WMo6 (C2/m)

The starting structure is that of Mo (Im-3m), with 1/7 of the Mo replaced by W in one ordered arrangement.

How was it computed?
We optimised the atoms and lattice with plane-wave PBE in Quantum ESPRESSO, keeping the symmetry. For comparison we relaxed it with the machine-learned potential PET-OMat-S.

Computing times, on virtual CPUs of a shared server
Method | k-points | One run
PBE (Quantum ESPRESSO) | 14×9×9 | 3.4 min on 16 CPUs
PET-OMat-S | n/a | under 1 s on 1 CPU
One run is the wall time to compute the 7-atom cell from scratch, at fixed geometry with those k-points, plus any analysis of its bands, orbitals and charges, which differs between methods.

The density of states is a broadened average over interpolated bands, and can be 20% or more from the value at the Fermi level itself.

Where are the atoms?
{"space_group": "C2/m (No. 12)", "abc_angstrom": [18.186, 4.474, 2.742], "angles": [90, 95.8, 90], "sites": [["Mo", "4i", 0.4285, 0, 0.2875], ["Mo", "4i", 0.1431, 0, 0.4282], ["Mo", "4i", 0.7144, 0, 0.1428], ["W", "2a", 0, 0, 0]]}

What does the calculation predict?
Property | Method and value
Formation energy (eV/atom) | PBE gives −0.001, PET-OMat-S gives −0.003
Volume per atom (Å³) | PBE gives 15.85, PET-OMat-S gives 15.84
Bulk modulus (GPa) | PET-OMat-S gives 254
Density of states at E_F (states/eV per atom) | PBE gives 0.62

It has no band gap in PBE, and the states at the Fermi level are mainly Mo d.

What is known of its stability?
At 0 K, PET-OMat-S finds no imaginary vibration in a supercell of 56 atoms.